Relaxed structures: BaCaSn

In BaCaSn, every Ca atom was replaced by Mg or Sr. Each began in the structure of BaCaSn, and the atoms and the lattice relaxed within its symmetry.

BaCaSn (P4/nmm), relaxed in PBEsol (Quantum ESPRESSO):
{"group": "P4/nmm", "origin": 2, "cell": {"a": 5.181, "c": 8.331}, "sites": [["Ba", "2c", 0.25, 0.25, 0.6444], ["Ca", "2a", 0.25, 0.75, 0], ["Sn", "2c", 0.25, 0.25, 0.227]]}

BaCaSn (P4/nmm), relaxed in MS0 (VASP):
{"group": "P4/nmm", "origin": 2, "cell": {"a": 5.284, "c": 8.415}, "sites": [["Ba", "2c", 0.25, 0.25, 0.643], ["Ca", "2a", 0.25, 0.75, 0], ["Sn", "2c", 0.25, 0.25, 0.2253]]}

BaCaSn (P4/nmm), relaxed in HSE12 (VASP):
{"group": "P4/nmm", "origin": 2, "cell": {"a": 5.271, "c": 8.444}, "sites": [["Ba", "2c", 0.25, 0.25, 0.6451], ["Ca", "2a", 0.25, 0.75, 0], ["Sn", "2c", 0.25, 0.25, 0.2258]]}

BaMgSn (P4/nmm), relaxed in r2SCAN (VASP):
{"group": "P4/nmm", "origin": 2, "cell": {"a": 4.934, "c": 8.173}, "sites": [["Ba", "2c", 0.25, 0.25, 0.6687], ["Mg", "2a", 0.25, 0.75, 0], ["Sn", "2c", 0.25, 0.25, 0.2107]]}

BaMgSn (P4/nmm), relaxed in PBEsol (Quantum ESPRESSO):
{"group": "P4/nmm", "origin": 2, "cell": {"a": 4.877, "c": 8.07}, "sites": [["Ba", "2c", 0.25, 0.25, 0.668], ["Mg", "2a", 0.25, 0.75, 0], ["Sn", "2c", 0.25, 0.25, 0.2147]]}

BaMgSn (P4/nmm), relaxed in MS0 (VASP):
{"group": "P4/nmm", "origin": 2, "cell": {"a": 4.917, "c": 8.208}, "sites": [["Ba", "2c", 0.25, 0.25, 0.6702], ["Mg", "2a", 0.25, 0.75, 0], ["Sn", "2c", 0.25, 0.25, 0.2119]]}

BaSrSn (P4/nmm), relaxed in PBEsol (Quantum ESPRESSO):
{"group": "P4/nmm", "origin": 2, "cell": {"a": 5.333, "c": 8.567}, "sites": [["Ba", "2c", 0.25, 0.25, 0.6357], ["Sn", "2c", 0.25, 0.25, 0.2379], ["Sr", "2a", 0.25, 0.75, 0]]}

BaSrSn (P4/nmm), relaxed in MS0 (VASP):
{"group": "P4/nmm", "origin": 2, "cell": {"a": 5.469, "c": 8.595}, "sites": [["Ba", "2c", 0.25, 0.25, 0.6332], ["Sn", "2c", 0.25, 0.25, 0.234], ["Sr", "2a", 0.25, 0.75, 0]]}

BaSrSn (P4/nmm), relaxed in HSE12 (VASP):
{"group": "P4/nmm", "origin": 2, "cell": {"a": 5.448, "c": 8.66}, "sites": [["Ba", "2c", 0.25, 0.25, 0.6352], ["Sn", "2c", 0.25, 0.25, 0.2347], ["Sr", "2a", 0.25, 0.75, 0]]}

BaSrSn (P4/nmm), held on the lattice of BaCaSn, relaxed in r2SCAN (VASP):
{"group": "P4/nmm", "origin": 2, "cell": {"a": 5.272, "c": 8.42}, "sites": [["Ba", "2c", 0.25, 0.25, 0.6373], ["Sn", "2c", 0.25, 0.25, 0.2385], ["Sr", "2a", 0.25, 0.75, 0]]}

BaSrSn (P4/nmm), held on the lattice of BaCaSn, relaxed in PBEsol (Quantum ESPRESSO):
{"group": "P4/nmm", "origin": 2, "cell": {"a": 5.182, "c": 8.331}, "sites": [["Ba", "2c", 0.25, 0.25, 0.6381], ["Sn", "2c", 0.25, 0.25, 0.2411], ["Sr", "2a", 0.25, 0.75, 0]]}

BaSrSn (P4/nmm), held on the lattice of BaCaSn, relaxed in MS0 (VASP):
{"group": "P4/nmm", "origin": 2, "cell": {"a": 5.286, "c": 8.415}, "sites": [["Ba", "2c", 0.25, 0.25, 0.6352], ["Sn", "2c", 0.25, 0.25, 0.2378], ["Sr", "2a", 0.25, 0.75, 0]]}
